HgGaTe2 (R-3m)

This crystal was built from InGaTe2 (R-3m; itself made from InTe by substitution) by replacing In by Hg.

How was it computed?
We optimised the atoms and lattice with plane-wave PBEsol in VASP, keeping the symmetry. For comparison we relaxed it with the machine-learned potential PET-OMat-S.

Computing times, on virtual CPUs of a shared server
Method | k-points | One run
PBEsol (VASP) | 10×10×10 | 78 s on 1 CPU
r2SCAN (VASP) | 10×10×10 | 7.3 min on 1 CPU
PET-OMat-S | n/a | under 1 s on 1 CPU
One run is the wall time to compute the 4-atom cell from scratch, at fixed geometry with those k-points, plus any analysis of its bands, orbitals and charges, which differs between methods.

A machine-learned potential finds that this structure, once disturbed, distorts and gains at least 25 meV per atom. The plasma energy is the unscreened one, from the bands' slopes on the Fermi surface, which was sampled on a fine grid of its own, and not on the k-mesh. It is not the plasmon's energy, which is shifted by transitions between bands. Among metals that have been measured, Drude fits to optical data mostly come within 10% of such values for simple and noble metals. They are up to about 40% lower for transition metals and their compounds, and lower still for strongly correlated ones. The mean over directions is a root mean square. Spin-orbit coupling can matter with Hg: in tests on metals with 5d elements, it lowered the plasma energy by 5% typically and 17% at most. The product ρλ of resistivity and mean free path follows from the Fermi surface alone, which was sampled on a fine grid of its own, and not on the k-mesh. It assumes one mean free path λ for all electrons, and gives neither ρ nor λ by itself. The smaller it is, the less resistivity a thin film's or wire's surfaces add. As a guide to real films it is rough: among metals that have been measured, fits to resistivity against thickness match it for some, and are larger for most, at times tenfold. The mean over directions is a harmonic one. Spin-orbit coupling can matter with Hg: in tests on W and Pt, it raised ρλ by 10 to 25%.

Where are the atoms?
The crystal is trigonal (R-3m). Its primitive cell in POSCAR format:
HgGaTe2
1.0
-4.1332 0 0
2.0666 -3.5794 0
2.0666 1.1931 6.9479
Ga Hg Te
1 1 2
Direct
0 0 0
0 0.5 0.5
0.5139 0.2569 0.7708
0.4861 0.7431 0.2292

What does the calculation predict?
Property | Method and value
Formation energy (eV/atom) | PBEsol gives −0.167, PET-OMat-S gives −0.114
Volume per atom (Å³) | PBEsol gives 25.70, PET-OMat-S gives 27.59
Drude plasma energy (mean over directions), in eV | PBEsol gives 5.48
Resistivity times mean free path, ρλ (mean over directions), in 10⁻¹⁶ Ω m² | PBEsol gives 19.9

It has no band gap in PBEsol.

What is known of its stability?
At 0 K, PBEsol finds no imaginary vibration at the zone centre.